Relaxed structures from a DFT study of interstitial Ru in ZrO2 (Pca21)

They can include metastable forms and reference structures, such as a clean host or a free molecule. Learned potentials proposed many of the starting structures, and made any amorphous part.

A periodic cell (O128RuZr64, charge -1, atomic moments summing to 0.9 μB), relaxed in r2SCAN:
193
Lattice="0 10.1442 10.1948 0 10.1442 -10.1948 -10.5722 10.1442 0" pbc="T T T"
O -1.258 10.347 -8.927
O -3.874 15.034 -8.915
O -6.508 15.407 -8.927
O -9.284 19.872 -8.816
O -7.219 18.079 -8.351
O -1.975 13.062 -8.326
Zr -2.804 11.322 -7.659
Zr -5.449 14.036 -7.664
Zr -0.218 8.923 -7.632
Zr -8.104 16.392 -7.644
O -1.441 10.319 -6.36
O -4.073 15.029 -6.371
O -6.713 15.397 -6.375
O -9.387 20.089 -6.316
O -0.723 7.928 -5.781
O -3.344 12.329 -5.815
O -5.986 13.025 -5.846
O -0.717 13.042 -5.794
O -8.63 17.392 -5.8
O -3.356 17.41 -5.83
O -5.993 18.098 -5.811
O -8.66 22.485 -5.766
Zr -2.489 8.945 -5.096
Zr -5.122 11.332 -5.115
Zr -7.763 14.023 -5.105
Zr -2.487 14.03 -5.1
Zr -10.408 16.376 -5.086
Zr -5.128 16.393 -5.104
Zr -7.775 19.106 -5.095
Zr -10.419 21.486 -5.084
O -6.495 10.311 -3.869
O -1.178 5.227 -3.789
O -3.861 9.951 -3.83
O -1.22 10.327 -3.82
O -9.119 15.021 -3.796
O -3.857 15.037 -3.826
O -6.504 15.408 -3.833
O -1.217 15.407 -3.816
O -9.143 20.109 -3.804
O -3.86 20.099 -3.82
O -6.5 20.484 -3.82
O -9.139 25.174 -3.813
O -1.934 7.953 -3.255
O -4.552 12.332 -3.281
O -7.169 12.992 -3.328
O -1.921 13.031 -3.275
O -9.857 17.426 -3.285
O -4.581 17.409 -3.274
O -7.215 18.124 -3.264
O -1.939 18.101 -3.285
O -7.222 23.178 -3.269
O -9.874 22.471 -3.241
Zr -5.446 8.949 -2.567
Zr -0.148 8.976 -2.562
Zr -8.12 11.318 -2.626
Zr -2.78 11.32 -2.584
Zr -5.438 14.032 -2.566
Zr -8.099 16.435 -2.569
Zr -2.8 16.405 -2.56
Zr -5.438 19.116 -2.554
Zr -8.084 21.48 -2.552
Zr -0.115 3.828 -2.482
Zr -2.789 6.241 -2.543
Zr -0.15 14.044 -2.549
O -6.673 10.279 -1.357
O -4.003 9.921 -1.289
O -1.396 10.351 -1.279
O -4.04 15.046 -1.287
O -9.394 15.165 -1.269
O -1.413 15.422 -1.273
O -6.685 15.475 -1.309
O -9.344 20.108 -1.273
O -4.065 20.109 -1.275
O -6.703 20.49 -1.279
O -9.348 25.177 -1.266
O -1.437 5.253 -1.249
O -8.824 12.65 -1.079
O -3.278 12.347 -0.763
O -0.737 2.871 -0.669
O -3.338 7.251 -0.713
O -6.003 7.939 -0.739
O -0.699 7.978 -0.736
O -5.896 13.115 -0.726
O -0.682 13.056 -0.713
O -8.628 17.435 -0.706
O -3.349 17.421 -0.739
O -5.978 18.13 -0.708
O -0.714 18.101 -0.722
O -8.625 22.476 -0.719
O -3.359 22.476 -0.726
O -5.991 23.177 -0.73
O -8.664 27.56 -0.73
Zr -2.488 3.877 0.007
Zr -5.13 6.26 -0.014
Zr -7.79 8.981 0.025
Zr -2.46 8.958 -0.017
Zr -4.949 11.329 0.003
Zr -2.464 14.062 -0.013
Zr -7.802 14.249 0.002
Zr -10.449 16.441 0.017
Zr -5.098 16.424 -0.023
Zr -7.762 19.122 -0.007
Zr -2.474 19.131 -0.016
Zr -10.403 21.483 -0.013
Zr -5.124 21.478 -0.011
Zr -7.764 24.184 -0.013
Zr -10.406 26.555 0.005
Zr -10.293 11.32 0.07
Ru -7.461 11.757 0.132
O -1.235 5.273 1.291
O -3.805 9.956 1.292
O -6.451 10.3 1.27
O -1.202 10.335 1.272
O -3.873 15.029 1.267
O -9.192 15.056 1.3
O -1.235 15.398 1.276
O -6.521 15.474 1.27
O -9.146 20.11 1.264
O -3.873 20.097 1.27
O -6.5 20.486 1.267
O -9.145 25.148 1.278
O -4.575 7.269 1.822
O -1.92 7.942 1.808
O -4.548 12.338 1.834
O -1.931 13.027 1.804
O -9.86 17.422 1.836
O -4.579 17.401 1.822
O -7.234 18.128 1.847
O -1.955 18.085 1.813
O -9.865 22.475 1.825
O -4.581 22.476 1.818
O -7.215 23.172 1.809
O -9.954 12.297 1.928
O -7.253 13.101 1.937
O -9.912 27.458 1.885
Zr -2.812 6.255 2.538
Zr -0.161 8.968 2.537
Zr -5.465 14.039 2.54
Zr -0.161 14.034 2.535
Zr -2.814 16.385 2.547
Zr -5.441 19.11 2.531
Zr -8.082 21.475 2.525
Zr -0.191 3.903 2.572
Zr -5.442 8.946 2.567
Zr -8.19 11.276 2.592
Zr -2.777 11.342 2.565
Zr -8.095 16.431 2.571
O -1.435 5.266 3.836
O -4.07 9.963 3.83
O -6.719 10.321 3.831
O -1.426 10.312 3.815
O -9.36 15.036 3.838
O -4.066 15.021 3.828
O -6.704 15.419 3.827
O -1.426 15.397 3.837
O -9.341 20.089 3.8
O -4.072 20.101 3.819
O -6.702 20.478 3.802
O -9.359 25.15 3.842
O -0.728 13.002 4.326
O -8.625 22.469 4.342
O -0.707 7.954 4.37
O -3.337 12.326 4.394
O -5.977 13.04 4.393
O -8.637 17.403 4.384
O -3.355 17.401 4.367
O -5.985 18.092 4.36
Zr -10.411 21.461 5.045
Zr -2.484 8.956 5.093
Zr -5.127 11.332 5.095
Zr -7.76 14.038 5.089
Zr -2.461 14.026 5.113
Zr -10.414 16.406 5.106
Zr -5.118 16.394 5.096
Zr -7.747 19.106 5.068
O -9.157 20.078 6.339
O -1.219 10.336 6.353
O -3.843 15.023 6.376
O -6.493 15.399 6.372
O -9.873 22.487 6.786
O -4.575 12.334 6.923
O -1.918 13.025 6.948
O -9.871 17.403 6.928
O -4.566 17.39 6.922
O -7.21 18.084 6.889
Zr -0.168 8.973 7.635
Zr -2.793 11.323 7.644
Zr -5.443 14.032 7.639
Zr -8.093 16.412 7.649
O -1.425 10.318 8.903
O -4.074 15.029 8.921
O -6.712 15.406 8.917
O -9.363 20.108 8.885

A periodic cell (O128RuZr64, charge +1, atomic moments summing to 0.9 μB), relaxed in r2SCAN:
193
Lattice="0 10.1442 10.1948 0 10.1442 -10.1948 -10.5722 10.1442 0" pbc="T T T"
O -1.221 10.336 -8.911
O -3.861 15.038 -8.917
O -6.499 15.412 -8.921
O -9.156 20.05 -8.853
O -1.943 13.035 -8.369
O -7.198 18.075 -8.354
Zr -5.445 14.038 -7.653
Zr -0.177 8.944 -7.639
Zr -2.808 11.336 -7.64
Zr -8.092 16.381 -7.64
O -1.441 10.328 -6.357
O -4.064 15.035 -6.369
O -6.708 15.405 -6.367
O -9.395 20.113 -6.316
O -0.718 7.944 -5.821
O -3.354 12.334 -5.814
O -5.989 13.03 -5.832
O -0.723 13.031 -5.83
O -8.637 17.41 -5.822
O -3.357 17.421 -5.834
O -5.99 18.094 -5.807
O -8.687 22.508 -5.773
Zr -2.491 8.952 -5.098
Zr -5.127 11.333 -5.098
Zr -7.76 14.03 -5.101
Zr -2.483 14.037 -5.102
Zr -10.41 16.397 -5.1
Zr -5.12 16.391 -5.096
Zr -7.771 19.093 -5.069
Zr -10.451 21.494 -5.058
O -1.198 5.258 -3.808
O -3.867 9.954 -3.82
O -6.506 10.326 -3.819
O -1.228 10.325 -3.813
O -9.136 15.032 -3.81
O -3.864 15.027 -3.819
O -6.505 15.408 -3.823
O -1.226 15.409 -3.816
O -9.144 20.115 -3.802
O -3.86 20.108 -3.808
O -6.497 20.486 -3.81
O -9.15 25.173 -3.821
O -1.925 7.958 -3.267
O -4.56 12.334 -3.267
O -7.187 13.012 -3.303
O -1.911 13.017 -3.296
O -9.85 17.434 -3.294
O -4.574 17.412 -3.272
O -7.211 18.12 -3.262
O -1.935 18.108 -3.261
O -7.215 23.18 -3.286
O -9.872 22.475 -3.24
Zr -5.452 8.943 -2.551
Zr -0.144 8.98 -2.552
Zr -8.142 11.331 -2.647
Zr -2.78 11.32 -2.582
Zr -5.437 14.033 -2.566
Zr -8.101 16.435 -2.57
Zr -2.808 16.404 -2.56
Zr -0.149 3.889 -2.54
Zr -2.792 6.262 -2.548
Zr -0.156 14.041 -2.546
Zr -5.433 19.121 -2.544
Zr -8.079 21.482 -2.546
O -1.43 5.266 -1.263
O -4.026 9.931 -1.271
O -6.816 10.304 -1.282
O -1.402 10.353 -1.268
O -4.056 15.038 -1.273
O -9.383 15.128 -1.277
O -1.414 15.431 -1.272
O -6.689 15.462 -1.295
O -9.342 20.111 -1.265
O -4.065 20.113 -1.265
O -6.701 20.492 -1.268
O -9.346 25.183 -1.274
O -8.74 12.588 -0.956
O -3.264 12.375 -0.774
O -8.665 27.556 -0.761
O -0.726 2.881 -0.725
O -3.339 7.262 -0.72
O -6.002 7.944 -0.738
O -0.691 7.976 -0.737
O -5.943 13.066 -0.696
O -0.675 13.068 -0.706
O -8.622 17.426 -0.712
O -3.341 17.413 -0.728
O -5.974 18.127 -0.707
O -0.702 18.118 -0.707
O -8.619 22.484 -0.719
O -3.358 22.492 -0.73
O -5.991 23.184 -0.729
Zr -2.49 3.895 -0.004
Zr -5.115 6.251 -0.009
Zr -7.787 8.86 0.046
Zr -2.441 8.953 -0.003
Zr -10.45 11.336 0.025
Zr -2.452 14.078 -0.004
Zr -7.805 14.241 -0.025
Zr -10.434 16.44 0.011
Zr -5.099 16.432 -0.012
Zr -7.758 19.123 -0.002
Zr -2.486 19.116 0
Zr -10.396 21.489 -0.002
Zr -5.121 21.486 -0.002
Zr -7.762 24.187 -0.007
Zr -10.417 26.545 -0.007
Zr -4.856 11.341 0.052
Ru -7.347 11.652 0.2
O -1.218 5.263 1.282
O -3.738 9.976 1.323
O -6.35 10.266 1.278
O -1.166 10.337 1.293
O -3.859 15.041 1.279
O -9.162 15.069 1.289
O -6.507 15.436 1.277
O -1.218 15.42 1.282
O -9.124 20.117 1.278
O -3.855 20.11 1.283
O -6.491 20.491 1.281
O -9.148 25.176 1.274
O -4.554 7.277 1.809
O -1.898 7.936 1.807
O -9.897 12.335 1.834
O -4.516 12.365 1.847
O -7.275 13.009 1.791
O -1.916 13.037 1.805
O -9.849 17.426 1.829
O -4.567 17.415 1.823
O -7.218 18.121 1.839
O -1.933 18.102 1.829
O -9.849 22.487 1.834
O -4.574 22.486 1.825
O -7.214 23.184 1.821
O -9.852 27.549 1.818
Zr -2.795 6.257 2.543
Zr -0.142 8.969 2.549
Zr -0.155 14.035 2.54
Zr -5.437 14.058 2.542
Zr -5.439 19.119 2.539
Zr -8.075 21.482 2.544
Zr -0.173 3.9 2.554
Zr -5.4 8.932 2.594
Zr -2.734 11.356 2.598
Zr -8.09 16.443 2.57
Zr -2.801 16.406 2.553
Zr -8.171 11.301 2.697
O -1.426 5.265 3.831
O -4.064 9.976 3.847
O -6.724 10.308 3.849
O -1.415 10.315 3.844
O -9.354 15.036 3.83
O -4.075 15.021 3.823
O -6.704 15.4 3.816
O -1.424 15.403 3.834
O -9.339 20.098 3.82
O -4.073 20.103 3.832
O -6.701 20.48 3.828
O -9.354 25.17 3.833
O -6.025 13.005 4.318
O -0.73 13.006 4.335
O -0.708 7.954 4.379
O -3.346 12.338 4.407
O -8.636 17.402 4.386
O -3.354 17.4 4.374
O -5.995 18.092 4.361
O -8.63 22.471 4.378
Zr -2.479 8.954 5.116
Zr -5.127 11.338 5.105
Zr -2.471 14.041 5.109
Zr -7.762 14.058 5.1
Zr -10.422 16.405 5.102
Zr -5.119 16.407 5.091
Zr -7.752 19.104 5.081
Zr -10.418 21.467 5.067
O -1.216 10.341 6.386
O -3.855 15.047 6.374
O -6.502 15.406 6.364
O -9.162 20.082 6.357
O -9.879 22.495 6.845
O -4.577 12.348 6.916
O -1.927 13.044 6.932
O -9.87 17.408 6.928
O -4.574 17.423 6.919
O -7.212 18.091 6.905
Zr -2.802 11.34 7.644
Zr -5.444 14.04 7.646
Zr -8.095 16.396 7.624
Zr -0.164 8.968 7.656
O -1.446 10.341 8.937
O -4.068 15.037 8.921
O -6.711 15.415 8.915
O -9.398 20.181 8.929

A periodic cell (O128RuZr64, charge +3, atomic moments summing to 0.9 μB), relaxed in r2SCAN:
193
Lattice="0 10.1442 10.1948 0 10.1442 -10.1948 -10.5722 10.1442 0" pbc="T T T"
O -1.102 10.254 -8.867
O -3.849 15.023 -8.914
O -6.485 15.407 -8.913
O -1.925 12.988 -8.406
O -7.155 18.067 -8.371
Zr -2.8 11.333 -7.612
Zr -5.438 14.022 -7.648
Zr -8.068 16.376 -7.642
Zr -0.218 8.86 -7.539
O -4.064 15.028 -6.362
O -6.712 15.4 -6.363
O -9.416 20.139 -6.385
O -1.478 10.293 -6.318
O -8.687 17.433 -5.877
O -3.373 17.422 -5.851
O -0.755 7.902 -5.809
O -3.375 12.325 -5.813
O -5.995 13.023 -5.816
O -0.755 13.003 -5.843
O -6.005 18.067 -5.826
O -8.734 22.519 -5.661
Zr -2.535 8.929 -5.066
Zr -5.136 11.322 -5.095
Zr -7.758 14.015 -5.102
Zr -2.49 14.027 -5.1
Zr -10.406 16.355 -5.084
Zr -5.122 16.38 -5.095
Zr -7.776 19.072 -5.084
Zr -10.502 21.477 -5.039
O -1.209 5.248 -3.809
O -3.885 9.945 -3.805
O -6.523 10.319 -3.794
O -1.245 10.295 -3.796
O -9.144 15.022 -3.818
O -3.877 15.003 -3.807
O -6.502 15.383 -3.822
O -1.237 15.387 -3.812
O -9.161 20.089 -3.835
O -3.864 20.094 -3.809
O -6.506 20.468 -3.831
O -9.16 25.152 -3.815
O -1.926 7.94 -3.256
O -7.201 13.007 -3.27
O -1.911 12.991 -3.311
O -9.843 17.41 -3.297
O -4.571 17.395 -3.276
O -7.206 18.096 -3.294
O -1.938 18.085 -3.269
O -7.206 23.165 -3.288
O -4.573 12.316 -3.248
O -9.899 22.433 -3.206
Zr -8.146 11.296 -2.68
Zr -0.168 3.884 -2.552
Zr -5.446 8.923 -2.551
Zr -2.772 11.305 -2.58
Zr -5.43 14.021 -2.582
Zr -8.091 16.428 -2.582
Zr -2.81 16.393 -2.557
Zr -5.428 19.114 -2.551
Zr -8.083 21.463 -2.558
Zr -2.791 6.246 -2.539
Zr -0.142 8.959 -2.548
Zr -0.158 14.016 -2.537
O -1.412 5.251 -1.265
O -4.02 9.916 -1.262
O -1.397 10.338 -1.257
O -4.075 14.998 -1.254
O -9.352 15.068 -1.28
O -6.658 15.434 -1.304
O -1.416 15.414 -1.27
O -9.328 20.083 -1.275
O -4.061 20.092 -1.257
O -6.695 20.475 -1.278
O -9.344 25.161 -1.272
O -6.853 10.32 -1.242
O -3.253 12.388 -0.794
O -8.672 12.492 -0.806
O -8.665 27.525 -0.806
O -0.691 2.879 -0.733
O -3.333 7.251 -0.725
O -5.994 7.932 -0.749
O -0.669 7.951 -0.737
O -0.67 13.053 -0.699
O -8.604 17.383 -0.72
O -3.333 17.394 -0.724
O -5.975 18.104 -0.728
O -0.711 18.09 -0.732
O -8.605 22.47 -0.727
O -3.352 22.488 -0.742
O -5.982 23.174 -0.715
O -6.063 12.929 -0.618
Zr -2.481 3.882 -0.003
Zr -5.097 6.226 -0.008
Zr -7.758 8.76 0.042
Zr -2.411 8.924 0.008
Zr -10.473 11.338 0.038
Zr -2.431 14.075 0.006
Zr -7.786 14.299 -0.043
Zr -10.422 16.419 0.013
Zr -5.081 16.436 -0.006
Zr -7.748 19.109 -0.006
Zr -2.469 19.093 0.011
Zr -10.376 21.471 -0.004
Zr -5.107 21.473 0.003
Zr -7.759 24.169 0
Zr -10.412 26.531 -0.028
Zr -4.775 11.326 0.063
Ru -7.341 11.567 0.274
O -6.188 10.245 1.219
O -8.762 10.262 1.167
O -1.208 5.244 1.282
O -3.65 9.999 1.326
O -1.117 10.324 1.308
O -3.838 15.037 1.288
O -9.133 15.06 1.293
O -6.495 15.395 1.272
O -1.187 15.426 1.294
O -9.096 20.108 1.279
O -3.807 20.112 1.297
O -6.468 20.468 1.282
O -9.139 25.216 1.282
O -7.268 12.956 1.716
O -9.749 27.707 1.688
O -4.526 7.277 1.784
O -1.877 7.916 1.804
O -4.481 12.378 1.838
O -1.893 13.035 1.802
O -9.836 17.411 1.819
O -4.558 17.407 1.821
O -7.201 18.096 1.829
O -1.926 18.061 1.84
O -9.823 22.491 1.822
O -4.568 22.472 1.835
O -7.209 23.179 1.833
O -9.886 12.354 1.884
Zr -2.785 6.246 2.544
Zr -0.139 14.019 2.541
Zr -5.403 14.054 2.543
Zr -5.431 19.107 2.547
Zr -8.067 21.47 2.547
Zr -0.176 3.895 2.563
Zr -5.363 8.908 2.604
Zr -0.127 8.951 2.556
Zr -2.696 11.361 2.621
Zr -8.083 16.44 2.581
Zr -2.799 16.381 2.564
Zr -8.155 11.419 2.852
O -1.431 5.251 3.837
O -6.732 10.27 3.819
O -9.347 15.018 3.837
O -4.076 14.997 3.833
O -6.685 15.386 3.817
O -1.418 15.382 3.842
O -9.339 20.093 3.822
O -4.087 20.087 3.849
O -6.703 20.469 3.84
O -9.345 25.168 3.829
O -4.061 9.975 3.85
O -1.407 10.3 3.864
O -6.108 12.927 4.228
O -0.733 12.985 4.335
O -0.712 7.934 4.379
O -3.368 12.344 4.403
O -8.641 17.389 4.383
O -3.364 17.378 4.374
O -6 18.078 4.362
O -8.636 22.459 4.397
Zr -2.476 8.935 5.122
Zr -5.125 11.323 5.102
Zr -2.475 14.027 5.121
Zr -7.752 14.082 5.125
Zr -10.431 16.391 5.108
Zr -5.119 16.398 5.096
Zr -7.754 19.084 5.079
Zr -10.42 21.451 5.079
O -9.167 20.062 6.347
O -1.216 10.329 6.404
O -3.859 15.035 6.381
O -6.5 15.389 6.367
O -4.575 12.336 6.9
O -1.921 13.022 6.929
O -9.866 17.394 6.919
O -4.567 17.421 6.909
O -7.207 18.08 6.908
O -9.863 22.479 6.894
Zr -2.804 11.317 7.649
Zr -8.092 16.372 7.613
Zr -0.163 8.95 7.663
Zr -5.438 14.017 7.663
O -4.057 15.022 8.926
O -6.707 15.4 8.92
O -9.424 20.173 8.924
O -1.454 10.34 8.97

A periodic cell (O128RuZr64, charge +5, atomic moments summing to 2.8 μB), relaxed in r2SCAN:
193
Lattice="0 10.1442 10.1948 0 10.1442 -10.1948 -10.5722 10.1442 0" pbc="T T T"
O -1.065 10.242 -8.863
O -3.842 15.029 -8.926
O -6.474 15.428 -8.913
O -1.886 12.955 -8.466
O -7.089 18.087 -8.316
Zr -5.428 14.018 -7.655
Zr -2.79 11.338 -7.622
Zr -8.041 16.363 -7.624
Zr -0.203 8.854 -7.526
O -9.381 20.205 -6.459
O -4.06 15.036 -6.376
O -6.71 15.404 -6.361
O -1.468 10.281 -6.327
O -0.768 12.995 -5.877
O -3.38 17.442 -5.889
O -8.727 17.472 -5.946
O -0.759 7.895 -5.82
O -3.377 12.326 -5.838
O -5.993 13.03 -5.81
O -5.989 18.072 -5.83
O -8.771 22.549 -5.569
Zr -2.545 8.928 -5.075
Zr -5.134 11.318 -5.108
Zr -7.756 14.004 -5.099
Zr -2.487 14.027 -5.114
Zr -10.401 16.353 -5.085
Zr -5.114 16.384 -5.104
Zr -7.774 19.074 -5.117
Zr -10.533 21.474 -5.05
O -9.173 20.083 -3.881
O -6.524 20.473 -3.869
O -1.213 5.255 -3.825
O -3.898 9.939 -3.813
O -6.53 10.33 -3.788
O -1.258 10.287 -3.812
O -9.138 15.035 -3.827
O -3.876 15.006 -3.825
O -6.494 15.388 -3.832
O -1.241 15.385 -3.828
O -3.88 20.104 -3.824
O -9.169 25.151 -3.821
O -1.894 12.976 -3.351
O -1.921 7.938 -3.269
O -4.555 12.32 -3.276
O -9.831 17.41 -3.312
O -4.564 17.4 -3.295
O -7.207 18.094 -3.334
O -1.943 18.092 -3.291
O -7.192 23.166 -3.32
O -7.204 13.017 -3.248
O -9.919 22.41 -3.185
Zr -8.19 11.295 -2.729
Zr -0.175 3.9 -2.573
Zr -2.795 6.257 -2.551
Zr -0.134 8.961 -2.572
Zr -2.76 11.296 -2.624
Zr -5.403 14.031 -2.624
Zr -8.076 16.436 -2.59
Zr -2.807 16.4 -2.576
Zr -5.434 19.122 -2.572
Zr -8.091 21.468 -2.585
Zr -5.464 8.916 -2.545
Zr -0.155 14.01 -2.546
O -1.412 5.264 -1.281
O -4.021 9.931 -1.258
O -6.983 10.262 -1.251
O -1.398 10.342 -1.268
O -4.068 15.001 -1.269
O -9.353 15.055 -1.288
O -6.647 15.385 -1.313
O -1.395 15.442 -1.29
O -9.32 20.079 -1.301
O -4.073 20.092 -1.271
O -6.695 20.478 -1.306
O -9.338 25.168 -1.281
O -1.494 20.499 -1.216
O -3.204 12.453 -0.86
O -8.694 27.55 -0.9
O -0.673 2.893 -0.763
O -3.346 7.27 -0.752
O -0.659 7.957 -0.756
O -8.623 12.468 -0.778
O -5.983 18.086 -0.771
O -0.725 18.097 -0.765
O -3.361 22.509 -0.775
O -6.046 7.943 -0.726
O -6.018 12.78 -0.654
O -0.657 13.078 -0.7
O -8.589 17.363 -0.728
O -3.333 17.394 -0.743
O -8.595 22.477 -0.75
O -5.984 23.186 -0.721
Zr -10.402 26.554 -0.065
Zr -2.48 3.89 -0.023
Zr -5.091 6.228 -0.018
Zr -2.383 8.902 -0.002
Zr -10.506 11.367 0.046
Zr -2.393 14.136 -0.004
Zr -7.818 14.326 -0.05
Zr -10.42 16.427 0.004
Zr -5.072 16.444 -0.022
Zr -7.743 19.113 -0.03
Zr -2.469 19.09 0
Zr -10.367 21.48 -0.025
Zr -5.103 21.479 -0.016
Zr -7.762 24.174 -0.008
Zr -7.821 8.642 0.149
Zr -4.544 11.371 0.098
Ru -7.262 11.511 0.179
O -6.13 10.305 1.143
O -8.632 10.423 1.059
O -1.203 5.242 1.268
O -1.093 10.339 1.304
O -9.123 15.077 1.287
O -3.821 15.054 1.279
O -6.487 15.358 1.259
O -1.161 15.459 1.284
O -9.081 20.12 1.255
O -3.789 20.122 1.286
O -6.462 20.473 1.262
O -9.133 25.281 1.276
O -3.597 10.023 1.356
O -9.601 27.898 1.52
O -7.245 12.879 1.568
O -4.494 7.301 1.749
O -1.851 7.906 1.77
O -1.878 13.054 1.767
O -9.815 17.423 1.797
O -4.54 17.42 1.797
O -1.881 18.049 1.824
O -7.179 18.089 1.795
O -9.801 22.52 1.79
O -4.554 22.481 1.817
O -7.206 23.199 1.83
O -9.828 12.377 1.914
O -4.43 12.417 1.85
Zr -2.774 6.246 2.529
Zr -0.112 8.956 2.536
Zr -0.129 14.029 2.522
Zr -5.38 14.084 2.543
Zr -5.42 19.118 2.526
Zr -8.061 21.477 2.528
Zr -0.178 3.899 2.555
Zr -5.304 8.903 2.622
Zr -2.787 16.396 2.557
Zr -8.076 16.461 2.577
Zr -2.633 11.419 2.685
Zr -8.084 11.565 2.995
O -1.43 5.249 3.822
O -6.717 10.241 3.762
O -9.335 15.013 3.826
O -4.08 15.002 3.828
O -6.664 15.388 3.812
O -1.41 15.382 3.834
O -9.33 20.105 3.798
O -4.078 20.082 3.838
O -6.696 20.477 3.827
O -9.335 25.175 3.821
O -4.045 10.005 3.858
O -1.396 10.282 3.868
O -6.27 12.832 4.066
O -0.786 12.94 4.262
O -6.001 18.084 4.329
O -0.714 7.93 4.353
O -3.42 12.39 4.4
O -8.637 17.394 4.365
O -3.364 17.375 4.366
O -8.644 22.462 4.387
Zr -2.474 8.931 5.118
Zr -5.13 11.324 5.096
Zr -7.75 14.131 5.142
Zr -2.475 14.051 5.121
Zr -10.438 16.398 5.095
Zr -5.122 16.421 5.09
Zr -7.748 19.089 5.06
Zr -10.425 21.446 5.058
O -9.179 20.055 6.318
O -1.222 10.341 6.4
O -3.863 15.048 6.371
O -6.498 15.393 6.361
O -4.588 12.347 6.869
O -1.921 13.031 6.906
O -9.87 17.401 6.885
O -4.574 17.433 6.907
O -7.191 18.075 6.869
O -9.863 22.506 6.852
Zr -2.808 11.321 7.636
Zr -8.093 16.377 7.585
Zr -0.171 8.955 7.651
Zr -5.436 14.021 7.667
O -4.055 15.034 8.917
O -6.71 15.412 8.914
O -9.508 20.258 8.883

A periodic cell (O64RuZr32, charge +5, net moment 3 μB), relaxed in HSE06:
97
Lattice="10.5722 0 0 5.2861 -10.1442 0 5.2861 0 -10.1948" pbc="T T T"
Zr 18.756 -6.131 -10.151
Zr 16.027 -3.893 -10.179
Zr 10.759 -3.793 -10.173
Zr 10.732 -8.933 -10.117
Zr 13.284 -6.01 -10.139
Zr 7.981 -1.502 -10.091
Zr 13.562 -1.288 -10.113
Zr 16.829 -8.903 -9.967
Ru 14.05 -8.82 -9.994
O 12.675 -9.843 -9.092
O 15.225 -9.959 -9.033
O 14.72 -5.013 -8.896
O 9.446 -4.861 -8.857
O 15.23 -0.156 -8.929
O 17.968 -10.057 -8.813
O 12.051 -5.119 -8.83
O 17.374 -5.099 -8.843
O 6.341 -2.542 -8.736
O 13.972 -7.454 -8.621
O 11.497 -2.644 -8.582
O 8.779 -7.346 -8.535
O 14.194 -2.439 -8.489
O 8.839 -2.237 -8.424
O 11.381 -7.832 -8.338
O 16.799 -7.757 -8.271
Zr 10.388 -6.264 -7.597
Zr 15.751 -6.208 -7.568
Zr 7.833 -3.83 -7.574
Zr 13.057 -3.811 -7.545
Zr 5.202 -1.407 -7.439
Zr 10.528 -1.325 -7.433
Zr 13.036 -8.701 -7.206
Zr 18.511 -8.691 -7.247
O 14.351 -10.08 -6.374
O 6.431 -0.03 -6.404
O 11.702 -0.003 -6.357
O 9.097 -10.116 -6.275
O 6.431 -5.173 -6.296
O 11.713 -5.174 -6.296
O 9.054 -4.964 -6.294
O 14.373 -4.96 -6.333
O 14.751 -7.496 -6.14
O 6.874 -2.649 -6.097
O 12.18 -2.639 -6.073
O 9.512 -7.508 -6.035
O 9.604 -2.375 -5.941
O 14.853 -2.413 -5.892
O 12.179 -7.764 -5.691
O 17.527 -7.779 -5.692
Zr 15.872 -8.938 -5.079
Zr 7.994 -1.22 -5.091
Zr 10.59 -8.991 -5.002
Zr 8.035 -6.214 -4.951
Zr 13.327 -6.202 -5.012
Zr 5.377 -3.888 -5.006
Zr 10.636 -3.901 -5.03
Zr 13.271 -1.243 -5.032
O 11.89 -0.178 -3.854
O 14.563 -10.005 -3.821
O 11.948 -5.276 -3.754
O 9.366 -4.956 -3.753
O 14.601 -4.923 -3.795
O 6.633 -0.196 -3.841
O 9.262 -10.001 -3.727
O 6.689 -5.201 -3.74
O 13.998 -7.347 -3.412
O 11.345 -2.803 -3.437
O 3.388 -2.267 -3.355
O 8.661 -2.276 -3.43
O 11.259 -7.981 -3.255
O 5.968 -7.928 -3.267
O 8.673 -7.334 -3.286
O 6.028 -2.805 -3.338
Zr 7.642 -9.002 -2.663
Zr 13.066 -9.004 -2.605
Zr 13.024 -3.901 -2.575
Zr 5.097 -6.26 -2.49
Zr 10.445 -6.318 -2.504
Zr 7.786 -3.839 -2.505
Zr 5.113 -1.202 -2.493
Zr 10.387 -1.177 -2.541
O 3.848 -4.853 -1.26
O 1.086 -0.108 -1.271
O 8.867 -10.067 -1.225
O 14.379 -9.977 -1.223
O 11.739 -5.277 -1.198
O 6.484 -5.212 -1.207
O 9.14 -4.984 -1.243
O 6.513 -0.175 -1.235
O 12.679 -7.756 -0.925
O 12.385 -2.893 -0.931
O 9.811 -2.335 -0.915
O 7.204 -2.833 -0.804
O 4.471 -2.228 -0.791
O 7.341 -7.877 -0.74
O 4.659 -7.225 -0.734
O 9.946 -7.595 -0.645
